Relaxed structures: CaTe

Biaxial strain was applied to CaTe in the (110) plane. Positive strain is tensile. The atoms and the rest of the lattice relaxed, so that the only stress is the imposed one.

CaTe (Fm-3m), relaxed in OFR2 (VASP):
{"group": "Fm-3m", "cell": {"a": 6.3}, "sites": [["Ca", "4a", 0, 0, 0], ["Te", "4b", 0, 0, 0.5]]}

CaTe (Fm-3m), relaxed in vdW-DF-cx (SIESTA):
{"group": "Fm-3m", "cell": {"a": 6.332}, "sites": [["Ca", "4a", 0, 0, 0], ["Te", "4b", 0, 0, 0.5]]}

CaTe (Fm-3m), +1.5% biaxial strain in the (110) plane, relaxed in r2SCAN (VASP):
{"group": "Immm", "cell": {"a": 4.476, "b": 4.586, "c": 6.485}, "sites": [["Ca", "2a", 0, 0, 0], ["Te", "2c", 0, 0, 0.5]]}

CaTe (Fm-3m), +1.5% biaxial strain in the (110) plane, relaxed in PBEsol (Quantum ESPRESSO):
{"group": "Immm", "cell": {"a": 4.406, "b": 4.516, "c": 6.387}, "sites": [["Ca", "2a", 0, 0, 0], ["Te", "2c", 0, 0, 0.5]]}

CaTe (Fm-3m), +1.5% biaxial strain in the (110) plane, relaxed in OFR2 (VASP):
{"group": "Immm", "cell": {"a": 4.412, "b": 4.522, "c": 6.395}, "sites": [["Ca", "2a", 0, 0, 0], ["Te", "2c", 0, 0, 0.5]]}

CaTe (Fm-3m), +1.5% biaxial strain in the (110) plane, relaxed in vdW-DF-cx (SIESTA):
{"group": "Immm", "cell": {"a": 4.441, "b": 4.544, "c": 6.425}, "sites": [["Ca", "2a", 0, 0, 0], ["Te", "2c", 0, 0, 0.5]]}

CaTe (Fm-3m), +3% biaxial strain in the (110) plane, relaxed in r2SCAN (VASP):
{"group": "Immm", "cell": {"a": 4.437, "b": 4.654, "c": 6.581}, "sites": [["Ca", "2a", 0, 0, 0], ["Te", "2c", 0, 0, 0.5]]}

CaTe (Fm-3m), +3% biaxial strain in the (110) plane, relaxed in PBEsol (Quantum ESPRESSO):
{"group": "Immm", "cell": {"a": 4.365, "b": 4.583, "c": 6.481}, "sites": [["Ca", "2a", 0, 0, 0], ["Te", "2c", 0, 0, 0.5]]}

CaTe (Fm-3m), +3% biaxial strain in the (110) plane, relaxed in OFR2 (VASP):
{"group": "Immm", "cell": {"a": 4.372, "b": 4.589, "c": 6.49}, "sites": [["Ca", "2a", 0, 0, 0], ["Te", "2c", 0, 0, 0.5]]}

CaTe (Fm-3m), +3% biaxial strain in the (110) plane, relaxed in vdW-DF-cx (SIESTA):
{"group": "Immm", "cell": {"a": 4.4, "b": 4.611, "c": 6.52}, "sites": [["Ca", "2a", 0, 0, 0], ["Te", "2c", 0, 0, 0.5]]}

CaTe (Fm-3m), +4.5% biaxial strain in the (110) plane, relaxed in r2SCAN (VASP):
{"group": "Immm", "cell": {"a": 4.402, "b": 4.721, "c": 6.677}, "sites": [["Ca", "2a", 0, 0, 0], ["Te", "2c", 0, 0, 0.5]]}

CaTe (Fm-3m), +4.5% biaxial strain in the (110) plane, relaxed in PBEsol (Quantum ESPRESSO):
{"group": "Immm", "cell": {"a": 4.328, "b": 4.649, "c": 6.575}, "sites": [["Ca", "2a", 0, 0, 0], ["Te", "2c", 0, 0, 0.5]]}

CaTe (Fm-3m), +4.5% biaxial strain in the (110) plane, relaxed in OFR2 (VASP):
{"group": "Immm", "cell": {"a": 4.334, "b": 4.656, "c": 6.584}, "sites": [["Ca", "2a", 0, 0, 0], ["Te", "2c", 0, 0, 0.5]]}

CaTe (Fm-3m), +4.5% biaxial strain in the (110) plane, relaxed in vdW-DF-cx (SIESTA):
{"group": "Immm", "cell": {"a": 4.362, "b": 4.678, "c": 6.615}, "sites": [["Ca", "2a", 0, 0, 0], ["Te", "2c", 0, 0, 0.5]]}

CaTe (Fm-3m), +4.5% biaxial strain in the (110) plane, other dimensions held, relaxed in r2SCAN (VASP):
{"group": "Immm", "cell": {"a": 4.518, "b": 4.721, "c": 6.677}, "sites": [["Ca", "2a", 0, 0, 0], ["Te", "2c", 0, 0, 0.5]]}

CaTe (Fm-3m), +4.5% biaxial strain in the (110) plane, other dimensions held, relaxed in PBEsol (Quantum ESPRESSO):
{"group": "Immm", "cell": {"a": 4.449, "b": 4.649, "c": 6.575}, "sites": [["Ca", "2a", 0, 0, 0], ["Te", "2c", 0, 0, 0.5]]}

CaTe (Fm-3m), +4.5% biaxial strain in the (110) plane, other dimensions held, relaxed in OFR2 (VASP):
{"group": "Immm", "cell": {"a": 4.455, "b": 4.656, "c": 6.584}, "sites": [["Ca", "2a", 0, 0, 0], ["Te", "2c", 0, 0, 0.5]]}

CaTe (Fm-3m), +4.5% biaxial strain in the (110) plane, other dimensions held, relaxed in vdW-DF-cx (SIESTA):
{"group": "Immm", "cell": {"a": 4.476, "b": 4.678, "c": 6.615}, "sites": [["Ca", "2a", 0, 0, 0], ["Te", "2c", 0, 0, 0.5]]}
